Relaxed structures: ZrTi2Ru3

Films of ZrTi2Ru3 with (110) faces were cut to different thicknesses. Each has the bulk's composition, and bare surfaces. The in-plane lattice was held at the bulk's, and all atoms relaxed.

ZrTi2Ru3 (P4/mmm), relaxed in PBEsol (VASP):
{"group": "P4/mmm", "cell": {"a": 3.104, "c": 9.367}, "sites": [["Ru", "1d", 0.5, 0.5, 0.5], ["Ru", "2h", 0.5, 0.5, 0.18], ["Ti", "2g", 0, 0, 0.3389], ["Zr", "1a", 0, 0, 0]]}

The (110) surface of ZrTi2Ru3 (P4/mmm), 4.4 Å film, relaxed in r2SCAN (VASP):
12
Lattice="9.4366 0 0 0 4.4282 0 0 0 15.196" pbc="T T F"
Zr 0 2.214 6.393
Ru 1.654 0 6.65
Ru 7.782 0 6.65
Ti 3.182 2.214 6.58
Ti 6.255 2.214 6.58
Ru 4.718 0 6.654
Ru 1.654 2.214 8.546
Ru 4.718 2.214 8.542
Ru 7.782 2.214 8.546
Ti 3.182 0 8.616
Ti 6.255 0 8.616
Zr 0 0 8.803

The (110) surface of ZrTi2Ru3 (P4/mmm), 4.4 Å film, relaxed in PBEsol (VASP):
12
Lattice="9.3666 0 0 0 4.3899 0 0 0 15.196" pbc="T T F"
Zr 0 2.195 6.396
Ti 3.159 2.195 6.588
Ti 6.208 2.195 6.588
Ru 1.637 0 6.662
Ru 4.683 0 6.662
Ru 7.729 0 6.662
Ru 1.637 2.195 8.534
Ru 4.683 2.195 8.534
Ru 7.729 2.195 8.534
Ti 3.159 0 8.608
Ti 6.208 0 8.608
Zr 0 0 8.8

The (110) surface of ZrTi2Ru3 (P4/mmm), 6.6 Å film, relaxed in r2SCAN (VASP):
18
Lattice="9.4366 0 0 0 4.4282 0 0 0 17.3921" pbc="T T F"
Zr 0 2.214 6.299
Ru 1.694 0 6.592
Ru 7.743 0 6.592
Ti 3.179 2.214 6.573
Ti 6.258 2.214 6.573
Ru 4.718 0 6.658
Zr 0 0 8.696
Ti 3.169 0 8.696
Ti 6.268 0 8.696
Ru 1.636 2.214 8.696
Ru 4.718 2.214 8.696
Ru 7.801 2.214 8.696
Ru 4.718 0 10.734
Ru 1.694 0 10.801
Ru 7.743 0 10.801
Ti 3.179 2.214 10.819
Ti 6.258 2.214 10.819
Zr 0 2.214 11.093

The (110) surface of ZrTi2Ru3 (P4/mmm), 6.6 Å film, relaxed in PBEsol (VASP):
18
Lattice="9.3666 0 0 0 4.3899 0 0 0 17.3921" pbc="T T F"
Zr 0 2.195 6.317
Ru 1.68 0 6.609
Ru 7.686 0 6.609
Ti 3.156 2.195 6.588
Ti 6.21 2.195 6.588
Ru 4.683 0 6.674
Zr 0 0 8.696
Ti 3.145 0 8.696
Ti 6.222 0 8.696
Ru 1.624 2.195 8.696
Ru 4.683 2.195 8.696
Ru 7.743 2.195 8.696
Ru 4.683 0 10.718
Ru 1.68 0 10.783
Ru 7.686 0 10.783
Ti 3.156 2.195 10.805
Ti 6.21 2.195 10.805
Zr 0 2.195 11.075

The (110) surface of ZrTi2Ru3 (P4/mmm), 8.8 Å film, relaxed in r2SCAN (VASP):
24
Lattice="9.4366 0 0 0 4.4282 0 0 0 19.5881" pbc="T T F"
Zr 0 2.214 6.251
Ru 1.699 0 6.591
Ru 7.737 0 6.591
Ti 3.185 2.214 6.571
Ti 6.251 2.214 6.571
Ru 4.718 0 6.691
Zr 0 0 8.618
Ti 3.177 0 8.682
Ti 6.259 0 8.682
Ru 1.654 2.214 8.672
Ru 4.718 2.214 8.721
Ru 7.782 2.214 8.672
Ru 1.654 0 10.916
Ru 4.718 0 10.867
Ru 7.782 0 10.916
Ti 3.177 2.214 10.906
Ti 6.259 2.214 10.906
Zr 0 2.214 10.97
Ru 4.718 2.214 12.897
Ti 3.185 0 13.017
Ti 6.251 0 13.017
Ru 1.699 2.214 12.997
Ru 7.737 2.214 12.997
Zr 0 0 13.337

The (110) surface of ZrTi2Ru3 (P4/mmm), 8.8 Å film, relaxed in PBEsol (VASP):
24
Lattice="9.3666 0 0 0 4.3899 0 0 0 19.5881" pbc="T T F"
Zr 0 2.195 6.28
Ru 1.687 0 6.618
Ru 7.68 0 6.618
Ti 3.162 2.195 6.594
Ti 6.204 2.195 6.594
Ru 4.683 0 6.714
Zr 0 0 8.63
Ti 3.153 0 8.69
Ti 6.213 0 8.69
Ru 1.644 2.195 8.679
Ru 4.683 2.195 8.727
Ru 7.723 2.195 8.679
Ru 1.644 0 10.909
Ru 4.683 0 10.861
Ru 7.723 0 10.909
Ti 3.153 2.195 10.898
Ti 6.213 2.195 10.898
Zr 0 2.195 10.958
Ru 4.683 2.195 12.874
Ti 3.162 0 12.994
Ti 6.204 0 12.994
Ru 1.687 2.195 12.97
Ru 7.68 2.195 12.97
Zr 0 0 13.308
